Computed properties of BiSbTe4 (Pmn21)

BiSbTe4 was built from BiTaTe4 (Pmn21; itself made from WTe2 by substitution) by replacing Ta by Sb.

We optimised the atoms and lattice with plane-wave PBE+D3(BJ) in GPAW, keeping the symmetry.

Computing times, on virtual CPUs of a shared server
Method | k-points | One run
PBE+D3(BJ) (GPAW) | 8×4×3 | 2.3 min on 8 CPUs
r2SCAN+rVV10 (VASP) | 8×4×3 | not given
One run is the wall time to compute the 12-atom cell from scratch, at fixed geometry with those k-points, plus any analysis of its bands, orbitals and charges, which differs between methods.

The density of states is a broadened average over interpolated bands, and can be 20% or more from the value at the Fermi level itself.

The crystal is orthorhombic (Pmn21). Its primitive cell in fractional coordinates:
a, b, c = 4.147, 7.37, 12.322 Å; α, β, γ = 90°, 90°, 90°
Te 0.5 0.7464 0.8516
Te 0 0.2536 0.3516
Te 0.5 0.7734 0.3538
Te 0 0.2266 0.8538
Te 0 0.926 0.657
Te 0.5 0.074 0.157
Te 0 0.5846 0.1641
Te 0.5 0.4154 0.6641
Sb 0.5 0.0932 0.5093
Sb 0 0.9068 0.0093
Bi 0.5 0.4129 0.0094
Bi 0 0.5871 0.5094

Method | Formation energy (eV/atom) | Volume per atom (Å³) | Density of states within 0.4 eV of E_F (states/eV per atom)
PBE+D3(BJ) | −0.046 | 31.38 | 0.69

It has no band gap in PBE+D3(BJ), and the states at the Fermi level are mainly Te p.